Relaxed structures: Ba2Zn2GeSn

In Ba2Zn2GeSn, every Ba atom was replaced by Sr or La. Each began in the structure of Ba2Zn2GeSn, and the atoms and the lattice relaxed within its symmetry.

Ba2Zn2GeSn (P-6m2), relaxed in WC (SIESTA):
{"group": "P-6m2", "cell": {"a": 4.551, "c": 9.568}, "sites": [["Ba", "2g", 0, 0, 0.2407], ["Ge", "1e", "2/3", "1/3", 0], ["Sn", "1d", "1/3", "2/3", 0.5], ["Zn", "1c", "1/3", "2/3", 0], ["Zn", "1f", "2/3", "1/3", 0.5]]}

Sr2Zn2GeSn (P-6m2), relaxed in WC (SIESTA):
{"group": "P-6m2", "cell": {"a": 4.498, "c": 8.736}, "sites": [["Ge", "1e", "2/3", "1/3", 0], ["Sn", "1d", "1/3", "2/3", 0.5], ["Sr", "2g", 0, 0, 0.2421], ["Zn", "1c", "1/3", "2/3", 0], ["Zn", "1f", "2/3", "1/3", 0.5]]}

La2Zn2GeSn (P-6m2), relaxed in WC (SIESTA):
{"group": "P-6m2", "cell": {"a": 4.388, "c": 8.651}, "sites": [["Ge", "1e", "2/3", "1/3", 0], ["La", "2g", 0, 0, 0.2428], ["Sn", "1d", "1/3", "2/3", 0.5], ["Zn", "1c", "1/3", "2/3", 0], ["Zn", "1f", "2/3", "1/3", 0.5]]}

Sr2Zn2GeSn (P-6m2), held on the lattice of Ba2Zn2GeSn, relaxed in r2SCAN (our DFT code):
{"group": "P-6m2", "cell": {"a": 4.556, "c": 9.927}, "sites": [["Ge", "1e", "2/3", "1/3", 0], ["Sn", "1d", "1/3", "2/3", 0.5], ["Sr", "2g", 0, 0, 0.2389], ["Zn", "1c", "1/3", "2/3", 0], ["Zn", "1f", "2/3", "1/3", 0.5]]}

Sr2Zn2GeSn (P-6m2), held on the lattice of Ba2Zn2GeSn, relaxed in PBEsol (our DFT code):
{"group": "P-6m2", "cell": {"a": 4.509, "c": 9.756}, "sites": [["Ge", "1e", "2/3", "1/3", 0], ["Sn", "1d", "1/3", "2/3", 0.5], ["Sr", "2g", 0, 0, 0.2385], ["Zn", "1c", "1/3", "2/3", 0], ["Zn", "1f", "2/3", "1/3", 0.5]]}

Sr2Zn2GeSn (P-6m2), held on the lattice of Ba2Zn2GeSn, relaxed in WC (SIESTA):
{"group": "P-6m2", "cell": {"a": 4.551, "c": 9.57}, "sites": [["Ge", "1e", "2/3", "1/3", 0], ["Sn", "1d", "1/3", "2/3", 0.5], ["Sr", "2g", 0, 0, 0.2408], ["Zn", "1c", "1/3", "2/3", 0], ["Zn", "1f", "2/3", "1/3", 0.5]]}
